Pb2FeO2F2 (I4/mmm)

Pb2FeO2F2 was modelled from Sr2CuO2F2 (I4/mmm) by replacing Cu by Fe, then replacing Sr by Pb.

Method
r2SCAN: meta-GGA DFT (our DFT code), gave the structure
PBEsol: plane-wave DFT (our DFT code), relaxed for itself

Computing times, on virtual CPUs of a shared AMD EPYC server
Method | k-points | One run
r2SCAN (our DFT code) | 9×9×9 | 70 s on 1 CPU
PBEsol (our DFT code) | 9×9×9 | 50 s on 1 CPU
r2SCAN+rVV10 (our DFT code) | 9×9×9 | 37 s on 1 CPU
r2SCAN-L (VASP) | 9×9×9 | not given
HSE06 (our DFT code) | 7×7×7 | 34 s on 8 CPUs
HSE03 (our DFT code) | 7×7×7 | 34 s on 8 CPUs
One run is the wall time to compute the 7-atom cell from scratch, at fixed geometry with those k-points, plus any analysis of its bands, orbitals and charges, which differs between methods.

A machine-learned potential finds that this structure, once disturbed, distorts and gains at least 15 meV per atom. r2SCAN tends to overstate a metal's moments. r2SCAN often misses the gap of magnetic compounds like this one. Bulk Pb2FeO2F2 was computed with parallel spins. At its relaxed geometry under PBEsol, the lower of two antiparallel starts ends within 15 meV per magnetic atom, so the true order is left open. That test may not hold for r2SCAN, which finds much larger moments.

Structure
data_Pb2FeO2F2
_symmetry_space_group_name_H-M 'I4/mmm'
_symmetry_Int_Tables_number 139
_cell_length_a 4.024
_cell_length_b 4.024
_cell_length_c 13.411
_cell_angle_alpha 90
_cell_angle_beta 90
_cell_angle_gamma 90
loop_
_atom_site_label
_atom_site_fract_x
_atom_site_fract_y
_atom_site_fract_z
O1 0 0.5 0
F1 0 0.5 0.25
Fe1 0 0 0
Pb1 0 0 0.3656

Properties
Property | Method and value
Formation energy (eV/atom) | r2SCAN gives −1.718, PBEsol gives −1.500
Spin moment per atom (μB) | r2SCAN gives 0.56, PBEsol gives 0.45
Volume per atom (Å³) | r2SCAN gives 15.51, PBEsol gives 14.93
Bulk modulus (GPa) | PBEsol gives 94

It has no band gap in r2SCAN, and the states at the Fermi level are mainly Fe d. LDA+U in the program GPAW disagrees on the band gap, giving 0.57 eV. Local-orbital PBEsol in the program CP2K has no result, as it didn't converge within the allowed steps. PBEsol+DMFT in the program w2dynamics has no result, as its Monte Carlo chains stayed in different states.

Stability
At 0 K, r2SCAN finds it unstable, with imaginary vibration at the zone centre (down to 45i cm⁻¹), though PBEsol finds no imaginary vibration at the zone centre.